Cubic Fe6NiPtN2 from first principles

This crystal was built from Fe3PtN (Pm-3m) by replacing 50% of the Pt by Ni in an ordered pattern.

How was it computed?
r2SCAN: meta-GGA DFT (VASP), gave the structure
PBEsol: plane-wave DFT (VASP), relaxed for itself
PBEsol+SOC: plane-wave DFT (VASP), at the r2SCAN geometry

Computing times, on virtual CPUs of a shared Intel Xeon server
Method | k-points | One run
r2SCAN (VASP) | 8×8×8 | not given
PBEsol (VASP) | 8×8×8 | not given
PBEsol+SOC (VASP) | 8×8×8 | not given
SCAN (VASP) | 8×8×8 | not given
TM (VASP) | 8×8×8 | not given
PBEsol+DMFT (w2dynamics) | 14×14×14 | 13 min on 8 CPUs
One run is the wall time to compute the 10-atom cell from scratch, at fixed geometry with those k-points, plus any analysis of its bands, orbitals and charges, which differs between methods. DMFT's k-points and times are for primitive cells, which can have fewer atoms, and one run covers its bands and all the iterations of its loop.

r2SCAN tends to overstate a metal's moments. Bulk Fe6NiPtN2 was computed with parallel spins. At its relaxed geometry under PBEsol, one antiparallel start ends about 80 meV per magnetic atom higher, and no other order was tried.

What does the calculation predict?
Method | Formation energy (eV/atom) | Spin moment per atom (μB) | Volume per atom (Å³) | Bulk modulus (GPa)
r2SCAN | −0.139 | 1.76 | 11.12 | 213
PBEsol | −0.174 | 1.57 | 10.67 | 226
PBEsol+SOC | n/a | 1.60 | n/a | n/a

It has no band gap in r2SCAN, and the states at the Fermi level are mainly Fe d. LDA in the program GPAW has no result, as it didn't converge within the allowed steps. The hybrid HSE06 in the program VASP has no result, as it failed a test of convergence. Dynamical mean-field theory (PBEsol+DMFT in w2dynamics; U = 7.2 eV and J = 0.82 eV on Fe d; U = 8.9 eV and J = 0.93 eV on Ni d; a static U of 6 eV on N p) describes the paramagnet at 600 K. Such results depend on U and J, and some true Mott insulators stay metals. The paramagnet is a metal whose quasiparticles are damped, so its mass enhancement is rough. It has a mass enhancement of 4.3 and unscreened d moments of up to 1.9 μB.

What is known of its stability?
At 0 K, PBEsol finds no imaginary vibration at the zone centre. Its r2SCAN energy of mixing from Fe3PtN and Fe3NiN in the Pm-3m structure is +5 meV/atom.

Where are the atoms?
The crystal is cubic (Fm-3m). Its primitive cell in extended XYZ format, in Å:
10
Lattice="3.8166 0 3.8166 0 3.8166 3.8166 -3.8166 0 3.8166" pbc="T T T"
N -1.908 1.908 5.725
N 1.908 1.908 5.725
Fe 0 1.908 1.908
Fe 0 1.908 5.725
Fe 1.908 0 1.908
Fe -1.908 0 1.908
Fe -1.908 1.908 3.817
Fe 1.908 1.908 3.817
Ni 0 0 0
Pt 0 0 3.817